Tetragonal Ta2Ti2P3N from first principles

Ta2Ti2P3N was built from TaNbN2 (P4/mmm; itself made from NbN by substitution) by replacing Nb by Ti, then replacing 75% of the N by P in an ordered pattern.

Quantum ESPRESSO relaxed the cell in LDA, with GBRV 1.5 ultrasoft LDA pseudopotentials, cutoffs of 50 Ry for the orbitals and 400 Ry for the density, and Gaussian smearing of 0.1 eV. A copy was also relaxed with the machine-learned potential SevenNet-0.

Computing times, on virtual CPUs of a shared server
Method | k-points | One run
LDA (Quantum ESPRESSO) | 9×9×9 | 1.8 min on 8 CPUs
r2SCAN+rVV10 (VASP) | 9×9×9 | not given
SevenNet-0 | n/a | under 1 s on 1 CPU
One run is the wall time to compute the 8-atom cell from scratch, at fixed geometry with those k-points, plus any analysis of its bands, orbitals and charges, which differs between methods.

A machine-learned potential finds that this structure, once disturbed, distorts and gains at least 71 meV per atom. The density of states is a broadened average over interpolated bands, and can be 20% or more from the value at the Fermi level itself. The formation energy's elemental references include orthorhombic P.

{"space_group": "I4/mmm (No. 139)", "abc_angstrom": [4.784, 4.784, 9.838], "angles": [90, 90, 90], "sites": [["P", "4d", 0, 0.5, 0.25], ["P", "2b", 0, 0, 0.5], ["N", "2a", 0, 0, 0], ["Ti", "4e", 0, 0, 0.203], ["Ta", "4c", 0, 0.5, 0]]}

Formation energy (eV/atom): LDA gives −0.907, SevenNet-0 gives −0.993
Volume per atom (Å³): LDA gives 14.07, SevenNet-0 gives 14.48
Density of states within 0.4 eV of E_F (states/eV per atom): LDA gives 0.69

It has no band gap in LDA, and the states at the Fermi level are mainly Ta d and Ti d.

At 0 K, SevenNet-0 finds it unstable against strain.